Ga5P4As (I-4m2)

This crystal was built from In5P4As (I-4m2; itself made from InP by substitution) by replacing In by Ga.

Method
Structure relaxed by PBE in the program Quantum ESPRESSO. Also run on that structure: r2SCAN (VASP). Relaxed separately: the machine-learned potential SevenNet-0.

Computing times, on virtual CPUs of a shared server
Method | k-points | One run
PBE (Quantum ESPRESSO) | 7×7×7 | 3.6 min on 8 CPUs
r2SCAN (VASP) | 7×7×7 | not given
SevenNet-0 | n/a | under 1 s on 1 CPU
One run is the wall time to compute the 10-atom cell from scratch, at fixed geometry with those k-points, plus any analysis of its bands, orbitals and charges, which differs between methods.

The formation energy's elemental references include orthorhombic P.

Structure
The crystal is tetragonal (I-4m2). Its primitive cell in extended XYZ format, in Å:
10
Lattice="0 -3.9239 0 -3.9239 0 0 1.962 -1.962 -13.8655" pbc="T T T"
P 0 -1.962 -12.501
P 0 -1.962 -1.364
P -1.962 -3.924 -4.095
P -1.962 -3.924 -9.77
As 0 -1.962 -6.933
Ga 0 -3.924 -8.406
Ga -1.962 -1.962 -11.137
Ga -1.962 -1.962 0
Ga 0 -3.924 -2.728
Ga -1.962 -1.962 -5.46

Properties
Property | PBE | SevenNet-0 | r2SCAN
Band gap (eV) | 1.25 | n/a | 1.72
Formation energy (eV/atom) | −0.408 | −0.409 | n/a
Volume per atom (Å³) | 21.35 | 21.34 | n/a
Bulk modulus (GPa) | n/a | 70 | n/a

In PBE the gap is direct; the valence edge is mainly P p and As p; the conduction edge is mainly Ga s and P s.

Experiment
The measured band gap is 2.2 eV at 300 K (quoted by Dudarev, 2023; on samples of about this composition whose sites are disordered), while PBE gives 1.25 eV.

Stability
At 0 K, SevenNet-0 finds no imaginary vibration in a supercell of 40 atoms.